Relaxed structures: Re2MoO9

One point defect at a time was put into Re2MoO9: O vacancy (site 3 of 4); Re vacancy. The perfect cell has 24 atoms. Its lattice was held, and the atoms relaxed.

A neutral O vacancy (site 3 of 4) in Re2MoO9 (Cmmm), 24-atom cell, relaxed in PBEsol (VASP):
{"group": "Cmmm", "cell": {"a": 7.345, "b": 12.784, "c": 7.541}, "sites": [["Mo", "4l", 0, 0.5, 0.2367], ["O", "2b", 0, 0.5, 0], ["O", "4e", 0.25, 0.25, 0], ["O", "4f", 0.25, 0.25, 0.5], ["O", "8n", 0, 0.2171, 0.2489], ["O", "16r", 0.1775, 0.3954, 0.2608], ["Re", "8m", 0.25, 0.25, 0.2512]]}

A neutral Re vacancy in Re2MoO9 (Cmmm), 24-atom cell, relaxed in PBEsol (VASP):
23
Lattice="0 0 -7.3447 6.392 0 3.6723 0 -7.5409 0" pbc="T T T"
O 1.285 0 -5.243
O 1.397 -3.77 -4.979
O 0 -5.678 -3.672
Mo 0 -3.77 -3.672
O 3.659 -3.77 -3.713
O 0 -1.863 -3.672
Mo 0 0 -3.672
O 3.028 0 -3.553
O 1.831 0 -2.891
O 1.352 -3.77 -2.389
O 3.196 -5.548 -1.836
Re 3.196 -3.77 -1.836
O 3.196 -1.993 -1.836
O 5.04 -3.77 -1.284
O 4.561 0 -0.781
O 3.364 0 -0.119
O 2.733 -3.77 0.041
O 4.995 -3.77 1.306
O 5.107 0 1.57
O 3.196 -5.652 1.836
Re 3.196 -3.77 1.836
O 3.196 -1.889 1.836
Re 3.196 0 1.836
